Relaxed structures: CuZn2GaS4

In CuZn2GaS4, every Ga atom was replaced by Al, Sc or In. Each began in the structure of CuZn2GaS4, and the atoms and the lattice relaxed within its symmetry.

CuZn2InS4 (I-42m), held on the lattice of CuZn2GaS4, relaxed in PBEsol (GPAW):
{"group": "I-42m", "cell": {"a": 5.337, "c": 10.618}, "sites": [["Cu", "2b", 0, 0, 0.5], ["In", "2a", 0, 0, 0], ["S", "8i", 0.234, 0.234, 0.3709], ["Zn", "4d", 0, 0.5, 0.25]]}
